Relaxed structures: NaFeO2

In NaFeO2, one O atom in 14 was replaced by P or As. All runs used one cell of 28 atoms, in which the atoms and the lattice relaxed.

P substituting for O in NaFeO2 (R-3m), 1 in 14, spin-polarized, not the ground state, relaxed in PBE:
{"group": "R3", "cell": {"a": 8.233, "c": 16.417}, "sites": [["Fe", "3a", 0, 0, 0.2069], ["Fe", "9b", 0.0301, 0.2587, 0.8801], ["Fe", "9b", 0.1435, 0.7076, 0.2158], ["Na", "3a", 0, 0, 0.7212], ["Na", "9b", 0.0324, 0.2282, 0.3781], ["Na", "9b", 0.1238, 0.7248, 0.7234], ["O", "3a", 0, 0, 0.4798], ["O", "9b", 0.0348, 0.2218, 0.6204], ["O", "9b", 0.0562, 0.2375, 0.1459], ["O", "9b", 0.1469, 0.731, 0.9409], ["O", "9b", 0.1679, 0.7603, 0.4787], ["P", "3a", 0, 0, 0.942]]}

P substituting for O in NaFeO2 (R-3m), 1 in 14, spin-polarized, not the ground state, relaxed in r2SCAN:
{"group": "R3", "cell": {"a": 8.118, "c": 16.19}, "sites": [["Fe", "3a", 0, 0, 0.2079], ["Fe", "9b", 0.037, 0.2564, 0.8796], ["Fe", "9b", 0.1446, 0.7095, 0.2152], ["Na", "3a", 0, 0, 0.72], ["Na", "9b", 0.0357, 0.2307, 0.3783], ["Na", "9b", 0.122, 0.7251, 0.7231], ["O", "3a", 0, 0, 0.479], ["O", "9b", 0.0364, 0.2224, 0.6188], ["O", "9b", 0.0557, 0.2379, 0.1451], ["O", "9b", 0.1467, 0.7253, 0.9424], ["O", "9b", 0.1619, 0.7498, 0.4799], ["P", "3a", 0, 0, 0.946]]}

As substituting for O in NaFeO2 (R-3m), 1 in 14, spin-polarized, not the ground state, relaxed in PBE:
{"group": "R3", "cell": {"a": 8.287, "c": 16.443}, "sites": [["As", "3a", 0, 0, 0.9447], ["Fe", "3a", 0, 0, 0.206], ["Fe", "9b", 0.0288, 0.2665, 0.8797], ["Fe", "9b", 0.1417, 0.7045, 0.2156], ["Na", "3a", 0, 0, 0.722], ["Na", "9b", 0.03, 0.2264, 0.3779], ["Na", "9b", 0.12, 0.7276, 0.7252], ["O", "3a", 0, 0, 0.4803], ["O", "9b", 0.0325, 0.2202, 0.6207], ["O", "9b", 0.0599, 0.2375, 0.145], ["O", "9b", 0.1481, 0.7314, 0.9397], ["O", "9b", 0.1709, 0.7654, 0.4786]]}

As substituting for O in NaFeO2 (R-3m), 1 in 14, spin-polarized, not the ground state, relaxed in r2SCAN:
{"group": "R3", "cell": {"a": 8.159, "c": 16.238}, "sites": [["As", "3a", 0, 0, 0.9503], ["Fe", "3a", 0, 0, 0.207], ["Fe", "9b", 0.035, 0.2628, 0.879], ["Fe", "9b", 0.1438, 0.7084, 0.2149], ["Na", "3a", 0, 0, 0.7204], ["Na", "9b", 0.0335, 0.2287, 0.3779], ["Na", "9b", 0.1177, 0.7277, 0.7247], ["O", "3a", 0, 0, 0.4795], ["O", "9b", 0.0347, 0.2218, 0.6191], ["O", "9b", 0.0589, 0.238, 0.1441], ["O", "9b", 0.1478, 0.7255, 0.9413], ["O", "9b", 0.1651, 0.7535, 0.4799]]}
